Relaxed structures: Al2TeSe

One point defect at a time was put into a sheet of Al2TeSe: Te vacancy; Se-on-Te antisite. The perfect cell has 36 atoms. Its lattice was held, and the atoms relaxed.

A sheet of Al2TeSe, relaxed in LDA (CP2K):
36
Lattice="11.6014 0 0 -5.8007 10.0471 0 0 0 18.0617" pbc="T T F"
Se 0 2.233 6.548
Se 3.867 2.233 6.548
Se 7.734 2.233 6.548
Se -1.934 5.582 6.548
Se 1.934 5.582 6.548
Se 5.801 5.582 6.548
Se -3.867 8.931 6.548
Se 0 8.931 6.548
Se 3.867 8.931 6.548
Al 1.934 1.116 7.635
Al 5.801 1.116 7.635
Al 9.668 1.116 7.635
Al 0 4.465 7.635
Al 3.867 4.465 7.635
Al 7.734 4.465 7.635
Al -1.934 7.814 7.635
Al 1.934 7.814 7.635
Al 5.801 7.814 7.635
Al 1.934 1.116 10.174
Al 5.801 1.116 10.174
Al 9.668 1.116 10.174
Al 0 4.465 10.174
Al 3.867 4.465 10.174
Al 7.734 4.465 10.174
Al -1.934 7.814 10.174
Al 1.934 7.814 10.174
Al 5.801 7.814 10.174
Te 0 2.233 11.522
Te 3.867 2.233 11.522
Te 7.734 2.233 11.522
Te -1.934 5.582 11.522
Te 1.934 5.582 11.522
Te 5.801 5.582 11.522
Te -3.867 8.931 11.522
Te 0 8.931 11.522
Te 3.867 8.931 11.522

A neutral Te vacancy in a sheet of Al2TeSe, 36-atom cell, relaxed in r2SCAN (VASP):
35
Lattice="11.7864 0 0 -5.8932 10.2073 0 0 0 18.0617" pbc="T T F"
Se 0 2.268 6.312
Se 5.893 5.671 6.502
Se 3.923 2.265 6.625
Se 7.863 2.265 6.625
Se -1.959 5.667 6.625
Se 1.959 5.667 6.625
Se -3.929 9.08 6.625
Se 0 9.073 6.578
Se 3.929 9.08 6.625
Al 1.865 1.192 7.572
Al 9.922 1.192 7.572
Al 0 4.422 7.572
Al 3.963 4.557 7.635
Al 7.823 4.557 7.635
Al 5.893 7.899 7.635
Al 5.893 1.116 7.665
Al -1.948 7.948 7.665
Al 1.948 7.948 7.665
Al 1.563 1.366 10.141
Al 10.223 1.366 10.141
Al 0 4.073 10.141
Al 5.893 1.106 10.231
Al 3.974 4.563 10.2
Al 7.812 4.563 10.2
Al 5.893 7.887 10.2
Al -1.94 7.953 10.231
Al 1.94 7.953 10.231
Te 3.782 2.256 11.44
Te 8.004 2.256 11.44
Te -1.881 5.55 11.44
Te 1.881 5.55 11.44
Te -3.991 9.206 11.44
Te 3.991 9.206 11.44
Te 5.893 5.671 11.633
Te 0 9.073 11.62

A neutral Te vacancy in a sheet of Al2TeSe, 36-atom cell, relaxed in LDA (CP2K):
35
Lattice="11.6014 0 0 -5.8007 10.0471 0 0 0 18.0617" pbc="T T F"
Se 0 2.233 6.298
Se 5.801 5.582 6.481
Se 3.86 2.231 6.621
Se 7.742 2.231 6.621
Se -1.928 5.576 6.621
Se 1.928 5.576 6.621
Se -3.869 8.938 6.621
Se 0 8.931 6.562
Se 3.869 8.938 6.621
Al 1.826 1.179 7.596
Al 9.776 1.179 7.596
Al 0 4.341 7.596
Al 5.801 1.095 7.683
Al 3.91 4.49 7.655
Al 7.692 4.49 7.655
Al -1.915 7.825 7.683
Al 1.915 7.825 7.683
Al 5.801 7.765 7.655
Al 1.516 1.357 10.134
Al 10.085 1.357 10.134
Al 0 3.984 10.134
Al 5.801 1.081 10.216
Al 3.926 4.499 10.191
Al 7.676 4.499 10.191
Al 5.801 7.747 10.191
Al -1.903 7.832 10.216
Al 1.903 7.832 10.216
Te 3.72 2.221 11.431
Te 7.882 2.221 11.431
Te -1.85 5.46 11.431
Te 1.85 5.46 11.431
Te -3.931 9.064 11.431
Te 3.931 9.064 11.431
Te 0 8.931 11.625
Te 5.801 5.582 11.654

A neutral Se-on-Te antisite in a sheet of Al2TeSe, 36-atom cell, relaxed in r2SCAN (VASP):
36
Lattice="11.7864 0 0 -5.8932 10.2073 0 0 0 18.0617" pbc="T T F"
Se 0 2.268 6.517
Se 3.93 2.266 6.573
Se 7.856 2.266 6.573
Se -1.963 5.673 6.573
Se 1.963 5.673 6.573
Se 5.893 5.671 6.55
Se -3.926 9.073 6.573
Se 0 9.073 6.572
Se 3.926 9.073 6.573
Al 1.948 1.143 7.613
Al 5.893 1.131 7.634
Al 9.838 1.143 7.613
Al 0 4.518 7.613
Al 3.935 4.54 7.621
Al 7.852 4.54 7.621
Al -1.962 7.94 7.634
Al 1.962 7.94 7.634
Al 5.893 7.932 7.621
Al 5.893 1.129 10.206
Al 1.889 1.178 10.182
Al 9.897 1.178 10.182
Al 0 4.45 10.182
Al 3.938 4.542 10.19
Al 7.848 4.542 10.19
Al -1.96 7.942 10.206
Al 1.96 7.942 10.206
Al 5.893 7.928 10.19
Se 0 2.268 11.285
Te 3.895 2.269 11.518
Te 7.891 2.269 11.518
Te -1.948 5.641 11.518
Te 1.948 5.641 11.518
Te 5.893 5.671 11.547
Te -3.946 9.102 11.518
Te 3.946 9.102 11.518
Te 0 9.073 11.555

A neutral Se-on-Te antisite in a sheet of Al2TeSe, 36-atom cell, relaxed in PBEsol (GPAW):
36
Lattice="11.669 0 0 -5.8345 10.1057 0 0 0 18.0617" pbc="T T F"
Se 0 2.246 6.473
Se 3.891 2.244 6.54
Se 7.778 2.244 6.54
Se -1.944 5.617 6.54
Se 1.944 5.617 6.54
Se 5.835 5.614 6.507
Se -3.887 8.982 6.54
Se 0 8.983 6.532
Se 3.887 8.982 6.54
Al 1.925 1.135 7.615
Al 5.835 1.118 7.638
Al 9.744 1.135 7.615
Al 0 4.468 7.615
Al 3.898 4.496 7.624
Al 7.771 4.496 7.624
Al 5.835 7.85 7.624
Al -1.941 7.862 7.638
Al 1.941 7.862 7.638
Al 5.835 1.114 10.207
Al 1.868 1.167 10.184
Al 9.801 1.167 10.184
Al 0 4.402 10.184
Al 3.905 4.5 10.191
Al 7.764 4.5 10.191
Al 5.835 7.842 10.191
Al -1.937 7.865 10.207
Al 1.937 7.865 10.207
Se 0 2.246 11.338
Te 3.857 2.246 11.545
Te 7.812 2.246 11.545
Te -1.929 5.586 11.545
Te 1.929 5.586 11.545
Te -3.906 9.011 11.545
Te 3.906 9.011 11.545
Te 5.835 5.614 11.589
Te 0 8.983 11.591

A neutral Se-on-Te antisite in a sheet of Al2TeSe, 36-atom cell, relaxed in LDA (CP2K):
36
Lattice="11.6014 0 0 -5.8007 10.0471 0 0 0 18.0617" pbc="T T F"
Se 0 2.233 6.503
Se 5.801 5.582 6.539
Se 3.869 2.231 6.565
Se 7.732 2.231 6.565
Se -1.933 5.584 6.565
Se 1.933 5.584 6.565
Se -3.865 8.93 6.565
Se 0 8.931 6.563
Se 3.865 8.93 6.565
Al 1.915 1.127 7.631
Al 9.686 1.127 7.631
Al 0 4.444 7.631
Al 3.874 4.47 7.641
Al 7.727 4.47 7.641
Al 5.801 7.806 7.641
Al 5.801 1.113 7.655
Al -1.93 7.816 7.655
Al 1.93 7.816 7.655
Al 5.801 1.109 10.196
Al 1.858 1.16 10.17
Al 9.743 1.16 10.17
Al 0 4.378 10.17
Al 3.88 4.473 10.18
Al 7.722 4.473 10.18
Al -1.928 7.818 10.196
Al 1.928 7.818 10.196
Al 5.801 7.8 10.18
Se 0 2.233 11.304
Te 3.833 2.233 11.515
Te 7.768 2.233 11.515
Te -1.917 5.552 11.515
Te 1.917 5.552 11.515
Te -3.885 8.96 11.515
Te 3.885 8.96 11.515
Te 5.801 5.582 11.552
Te 0 8.931 11.556
